Relaxed structures: In3Ga2Al2Sb7

One point defect at a time was put into In3Ga2Al2Sb7: In vacancy (site 2 of 3); Ga-on-Sb antisite (site 4 of 7); Sb vacancy (site 5 of 7). The perfect cell has 42 atoms. Its lattice was held, and the atoms relaxed.

In3Ga2Al2Sb7 (Cm), relaxed in r2SCAN:
{"group": "Cm", "cell": {"a": 7.749, "b": 4.474, "c": 25.718, "beta": 95.76}, "sites": [["Al", "2a", 0.286, 0, 0.858], ["Al", "2a", 0.3566, 0.5, 0.5699], ["Ga", "2a", 0.2154, 0.5, 0.1461], ["Ga", "2a", 0.4275, 0, 0.2825], ["In", "2a", 0.001, 0, 0.003], ["In", "2a", 0.0716, 0.5, 0.7149], ["In", "2a", 0.1423, 0, 0.4267], ["Sb", "2a", 0.0379, 0, 0.1136], ["Sb", "2a", 0.1085, 0.5, 0.8256], ["Sb", "2a", 0.1791, 0, 0.5375], ["Sb", "2a", 0.25, 0.5, 0.25], ["Sb", "2a", 0.3207, 0, 0.9621], ["Sb", "2a", 0.3913, 0.5, 0.674], ["Sb", "2a", 0.4621, 0, 0.3861]]}

In3Ga2Al2Sb7 (Cm), relaxed in PBEsol:
{"group": "Cm", "cell": {"a": 7.72, "b": 4.457, "c": 25.58, "beta": 95.77}, "sites": [["Al", "2a", 0.2861, 0, 0.8581], ["Al", "2a", 0.3566, 0.5, 0.5699], ["Ga", "2a", 0.2153, 0.5, 0.1456], ["Ga", "2a", 0.4272, 0, 0.2817], ["In", "2a", 0.0011, 0, 0.0035], ["In", "2a", 0.0717, 0.5, 0.7152], ["In", "2a", 0.1423, 0, 0.4268], ["Sb", "2a", 0.038, 0, 0.1139], ["Sb", "2a", 0.1086, 0.5, 0.8258], ["Sb", "2a", 0.1791, 0, 0.5375], ["Sb", "2a", 0.2498, 0.5, 0.2497], ["Sb", "2a", 0.3207, 0, 0.9623], ["Sb", "2a", 0.3914, 0.5, 0.6742], ["Sb", "2a", 0.4619, 0, 0.3858]]}

A neutral In vacancy (site 2 of 3) in In3Ga2Al2Sb7 (Cm), 42-atom cell, spin-polarized, relaxed in r2SCAN:
41
Lattice="0 7.7493 0 6.7111 -3.8746 0 -2.237 -1.2915 -25.588" pbc="T T T"
Sb 0.005 -0.004 -24.628
Sb 4.468 -0.004 -24.625
Sb 2.236 3.881 -24.628
Al 0.003 -0.001 -21.945
Al 4.472 -0.001 -21.942
Al 2.237 3.878 -21.945
Sb 4.476 -2.585 -21.093
Sb 2.236 1.294 -21.093
Sb 0 5.166 -21.091
In 4.477 -2.584 -18.238
In 2.238 1.294 -18.238
In 0.004 5.169 -18.236
Sb 2.247 -1.286 -17.157
Sb -0.005 2.588 -17.157
Sb 4.476 2.577 -17.157
Al 2.262 -1.277 -14.446
Al -0.02 2.597 -14.449
Al 4.476 2.559 -14.449
Sb 0.002 0.001 -13.654
Sb 2.239 3.875 -13.654
Sb 4.478 0.002 -13.564
In 0 -0.001 -10.756
In 2.236 3.875 -10.756
Sb 4.474 -2.137 -10.017
Sb 2.623 1.068 -10.017
Sb -0.39 4.941 -10.021
Ga 4.472 -2.553 -7.371
Ga 2.262 1.274 -7.371
Ga -0.03 5.149 -7.372
Sb 2.217 -1.303 -6.488
Sb 0.014 2.572 -6.488
Sb 4.471 2.601 -6.488
Ga 2.22 -1.301 -3.819
Ga 0.013 2.574 -3.819
Ga 4.473 2.599 -3.819
Sb 4.473 -0.001 -2.99
Sb -0.002 -0.001 -2.946
Sb 2.235 3.874 -2.946
In 0 0 -0.11
In 4.475 0 -0.143
In 2.237 3.875 -0.11

A neutral In vacancy (site 2 of 3) in In3Ga2Al2Sb7 (Cm), 42-atom cell, spin-polarized, relaxed in PBEsol:
41
Lattice="0 7.7196 0 6.6854 -3.8598 0 -2.2285 -1.2866 -25.4499" pbc="T T T"
Sb 0.007 -0.005 -24.506
Sb 4.449 -0.005 -24.497
Sb 2.228 3.868 -24.506
Al 0.004 -0.002 -21.822
Al 4.454 -0.002 -21.811
Al 2.228 3.864 -21.822
Sb 4.459 -2.578 -20.961
Sb 2.225 1.291 -20.961
Sb 0 5.147 -20.96
In 4.459 -2.58 -18.113
In 2.224 1.292 -18.113
In 0.007 5.151 -18.112
Sb 2.243 -1.278 -17.027
Sb -0.011 2.581 -17.025
Sb 4.458 2.56 -17.025
Al 2.284 -1.255 -14.314
Al 4.46 2.514 -14.316
Al -0.049 2.606 -14.316
Sb 0.002 0.003 -13.568
Sb 2.232 3.86 -13.568
Sb 4.461 0.002 -13.303
In 0 0.003 -10.677
In 2.231 3.858 -10.677
Sb 4.453 -2.045 -10.022
Sb 2.684 1.019 -10.022
Sb -0.451 4.886 -10.025
Ga 4.453 -2.537 -7.379
Ga 2.258 1.265 -7.379
Ga -0.035 5.126 -7.378
Sb 2.204 -1.301 -6.496
Sb 0.018 2.559 -6.497
Sb 4.453 2.596 -6.497
Ga 2.209 -1.298 -3.827
Ga 0.016 2.562 -3.828
Ga 4.456 2.592 -3.828
Sb -0.002 -0.002 -2.953
Sb 4.456 -0.001 -3.006
Sb 2.226 3.859 -2.953
In 4.459 0.001 -0.165
In 0 -0.002 -0.122
In 2.227 3.861 -0.122

A neutral Ga-on-Sb antisite (site 4 of 7) in In3Ga2Al2Sb7 (Cm), 42-atom cell, relaxed in r2SCAN:
42
Lattice="0 7.7493 0 6.7111 -3.8746 0 -2.237 -1.2915 -25.588" pbc="T T T"
Sb 0 -0.001 -24.607
Sb 4.471 -0.002 -24.604
Sb 2.236 3.875 -24.607
Al -0.001 -0.001 -21.921
Al 4.471 -0.002 -21.918
Al 2.235 3.874 -21.921
Sb 4.472 -2.585 -21.087
Sb 2.234 1.291 -21.087
Sb -0.001 5.165 -21.089
In 4.474 -2.567 -18.229
In 2.251 1.283 -18.229
In -0.015 5.158 -18.231
Sb 2.23 -1.296 -17.168
Sb 0.006 2.579 -17.167
Sb 4.474 2.59 -17.167
Al 2.341 -1.232 -14.452
Al 4.477 2.466 -14.453
Al -0.099 2.644 -14.453
Ga 4.475 0.001 -13.888
Sb 0.002 0.002 -13.775
Sb 2.24 3.875 -13.775
In 4.475 0 -11.198
In 0.002 0.001 -10.948
In 2.239 3.876 -10.948
Sb 4.476 -2.532 -9.938
Sb 2.282 1.268 -9.938
Sb -0.043 5.141 -9.939
Ga 4.475 -2.569 -7.281
Ga 2.249 1.285 -7.281
Ga -0.011 5.16 -7.281
Sb 2.234 -1.293 -6.437
Sb 0.003 2.581 -6.436
Sb 4.474 2.586 -6.436
Ga 2.233 -1.294 -3.764
Ga 0.003 2.581 -3.763
Ga 4.474 2.587 -3.763
Sb 0 -0.001 -2.915
Sb 4.474 0 -2.925
Sb 2.236 3.875 -2.915
In 0 -0.001 -0.071
In 4.473 -0.001 -0.08
In 2.236 3.875 -0.071

A neutral Ga-on-Sb antisite (site 4 of 7) in In3Ga2Al2Sb7 (Cm), 42-atom cell, relaxed in PBEsol:
42
Lattice="0 7.7196 0 6.6854 -3.8598 0 -2.2285 -1.2866 -25.4499" pbc="T T T"
Sb 0 -0.002 -24.48
Sb 4.454 -0.002 -24.479
Sb 2.227 3.861 -24.48
Al -0.002 -0.002 -21.805
Al 4.455 -0.001 -21.805
Al 2.226 3.859 -21.805
Sb 4.455 -2.574 -20.977
Sb 2.226 1.285 -20.977
Sb -0.003 5.145 -20.976
In 4.455 -2.551 -18.141
In 2.247 1.274 -18.141
In -0.022 5.134 -18.139
Sb 2.214 -1.295 -17.069
Sb 0.011 2.564 -17.069
Sb 4.454 2.588 -17.069
Al 2.33 -1.228 -14.364
Al 4.459 2.458 -14.366
Al -0.099 2.632 -14.366
Ga 4.458 0.001 -13.847
Sb 0.001 0.001 -13.708
Sb 2.23 3.86 -13.708
In 4.458 0 -11.183
In 0.004 0.001 -10.89
In 2.231 3.862 -10.89
Sb 4.461 -2.508 -9.877
Sb 2.287 1.257 -9.877
Sb -0.054 5.115 -9.878
Ga 4.458 -2.561 -7.227
Ga 2.24 1.282 -7.227
Ga -0.009 5.141 -7.227
Sb 2.227 -1.288 -6.388
Sb 0.003 2.572 -6.388
Sb 4.458 2.576 -6.388
Ga 2.225 -1.289 -3.719
Ga 0.005 2.572 -3.719
Ga 4.458 2.578 -3.719
Sb 0 0 -2.909
Sb 4.457 0 -2.92
Sb 2.228 3.86 -2.909
In -0.001 0 -0.08
In 4.456 0 -0.091
In 2.228 3.859 -0.08

A neutral Sb vacancy (site 5 of 7) in In3Ga2Al2Sb7 (Cm), 42-atom cell, relaxed in r2SCAN:
41
Lattice="0 7.7493 0 6.7111 -3.8746 0 -2.237 -1.2915 -25.588" pbc="T T T"
In 4.458 2.574 -25.582
Sb 0.005 0.003 -24.578
Sb 4.465 -0.024 -24.547
Sb 2.212 3.878 -24.547
Al 0 0 -21.892
Al 4.462 -0.003 -21.849
Al 2.229 3.866 -21.849
Sb 4.478 -2.624 -21.023
Sb 2.247 1.297 -21.003
Sb -0.033 5.19 -21.023
In 4.617 -3.137 -18.145
In 2.647 1.528 -18.099
In -0.408 5.567 -18.145
Sb 2.325 -1.353 -17.422
Sb -0.009 2.689 -17.422
Al 2.241 -1.307 -14.779
Al -0.011 2.595 -14.779
Al 4.459 2.574 -14.474
Sb 0.014 0.008 -13.891
Sb 4.465 -0.028 -13.85
Sb 2.208 3.881 -13.85
In -0.01 -0.006 -11.012
In 4.471 0.011 -10.984
In 2.245 3.867 -10.984
Sb 4.476 -2.581 -9.94
Sb 2.225 1.285 -9.937
Sb 0.003 5.167 -9.94
Ga 4.471 -2.584 -7.261
Ga 2.228 1.286 -7.26
Ga -0.002 5.164 -7.261
Sb 2.232 -1.293 -6.413
Sb -0.004 2.579 -6.413
Sb 4.468 2.58 -6.42
Ga 2.227 -1.292 -3.729
Ga -0.006 2.575 -3.729
Ga 4.471 2.581 -3.734
Sb -0.008 -0.005 -2.864
Sb 4.469 -0.004 -2.891
Sb 2.231 3.873 -2.891
In 4.47 -0.008 -0.04
In 2.228 3.875 -0.04

A neutral Sb vacancy (site 5 of 7) in In3Ga2Al2Sb7 (Cm), 42-atom cell, relaxed in PBEsol:
41
Lattice="0 7.7196 0 6.6854 -3.8598 0 -2.2285 -1.2866 -25.4499" pbc="T T T"
In 4.454 2.572 -25.414
Sb 0.015 0.009 -24.361
Sb 4.456 -0.023 -24.361
Sb 2.208 3.87 -24.361
Al 0.005 0.003 -21.652
Al 4.456 -0.007 -21.653
Al 2.222 3.863 -21.653
Sb 4.457 -2.614 -20.79
Sb 2.263 1.306 -20.79
Sb -0.036 5.167 -20.79
In 4.459 -3.131 -17.879
In 2.712 1.565 -17.878
In -0.482 5.428 -17.879
Sb 2.231 -1.287 -17.328
Sb 0.001 2.575 -17.328
Al 4.456 2.573 -14.9
Al 2.228 -1.288 -14.686
Al -0.001 2.573 -14.686
Sb -0.032 -0.019 -13.874
Sb 4.455 0.037 -13.877
Sb 2.26 3.84 -13.877
In -0.037 -0.021 -11.026
In 4.46 0.047 -11.028
In 2.271 3.838 -11.028
Sb 4.459 -2.541 -9.938
Sb 2.205 1.273 -9.938
Sb 0.029 5.132 -9.938
Ga 4.456 -2.565 -7.265
Ga 2.223 1.284 -7.266
Ga 0.007 5.142 -7.265
Sb 2.226 -1.285 -6.394
Sb 0 2.57 -6.394
Sb 4.457 2.573 -6.414
Ga 2.223 -1.284 -3.713
Ga 0 2.567 -3.713
Ga 4.462 2.576 -3.727
Sb 4.456 0.002 -2.863
Sb 2.23 3.858 -2.863
Sb -0.002 -0.001 -2.828
In 4.455 0.001 -0.018
In 2.228 3.858 -0.018
